Relaxed structures: TiS

In TiS, every Ti atom was replaced by V, Mn or Zr. Each began in the structure of TiS, and the atoms and the lattice relaxed within its symmetry.

ZrS (P63/mmc), held on the lattice of TiS, relaxed in PBEsol (Quantum ESPRESSO):
{"group": "P6_3/mmc", "cell": {"a": 3.207, "c": 6.407}, "sites": [["S", "2c", "1/3", "2/3", 0.25], ["Zr", "2a", 0, 0, 0]]}
